Crystal record: FeV2TeS5 (Cm)

FeV2TeS5 was built from FeNb2S6 (C2/m) by replacing 16.7% of the S by Te in an ordered pattern, then replacing Nb by V.

How was it computed?
r2SCAN+rVV10: meta-GGA DFT (our DFT code), gave the structure
rVV10: plane-wave DFT (our DFT code), relaxed for itself

Computing times, on virtual CPUs of a shared AMD EPYC server
Method | k-points | One run
r2SCAN+rVV10 (our DFT code) | 9×9×9 | 2.2 min on 6 CPUs
r2SCAN+rVV10 (VASP) | 9×9×9 | not given
rVV10 (our DFT code) | 9×9×9 | 3.5 min on 2 CPUs
r2SCAN (our DFT code) | 9×9×9 | 4.2 min on 2 CPUs
PBEsol+DMFT (w2dynamics) | 12×12×12 | not given
One run is the wall time to compute the 9-atom cell from scratch, at fixed geometry with those k-points, plus any analysis of its bands, orbitals and charges, which differs between methods. DMFT's k-points and times are for primitive cells, which can have fewer atoms, and one run covers its bands and all the iterations of its loop.

A machine-learned potential finds that this structure, once disturbed, distorts and gains at least 13 meV per atom. r2SCAN+rVV10 tends to overstate a metal's moments. The formation energy's elemental references include the S8 molecule. The density of states is a broadened average over interpolated bands, and can be 20% or more from the value at the Fermi level itself. Bulk FeV2TeS5 was computed with parallel spins. At its relaxed geometry under rVV10, the lower of two antiparallel starts ends within 15 meV per magnetic atom, so the true order is left open. That test may not hold for r2SCAN+rVV10, which finds much larger moments.

Where are the atoms?
{"space_group": "Cm (No. 8)", "abc_angstrom": [12.438, 3.141, 9.669], "angles": [90, 116.47, 90], "sites": [["Te", "2a", 0.009, 0, 0.7486], ["S", "2a", 0.0093, 0, 0.246], ["S", "2a", 0.804, 0, 0.8776], ["S", "2a", 0.2032, 0, 0.1279], ["S", "2a", 0.6699, 0, 0.5479], ["S", "2a", 0.3158, 0, 0.4465], ["Fe", "2a", 0.0051, 0, 0.0141], ["V", "2a", 0.6672, 0, 0.2894], ["V", "2a", 0.3165, 0, 0.7019]]}

What does the calculation predict?
Formation energy (eV/atom): r2SCAN+rVV10 gives −0.706, rVV10 gives −0.623
Spin moment per atom (μB): r2SCAN+rVV10 gives 0.23, rVV10 gives 0.23
Volume per atom (Å³): r2SCAN+rVV10 gives 18.78, rVV10 gives 19.20
Density of states at E_F (states/eV per atom): r2SCAN+rVV10 gives 0.26, rVV10 gives 0.49

It has no band gap in r2SCAN+rVV10, and the states at the Fermi level are mainly V d and Fe d. The hybrid HISS in our DFT code has no result, as its electronic state failed the program's own checks. The hybrid HSE06 in our DFT code has no result, as its electronic state failed the program's own checks. Dynamical mean-field theory (PBEsol+DMFT in w2dynamics; U = 6.6 eV and J = 0.82 eV on Fe d; U = 4.9 eV and J = 0.64 eV on V d; a static U of 3 eV on S p and 2 eV on Te p) describes the paramagnet at 600 K. Such results depend on U and J, and some true Mott insulators stay metals. The paramagnet is a metal whose carriers scatter strongly off the large moments of Fe, so no mass enhancement is given. It has unscreened d moments of up to 2.0 μB.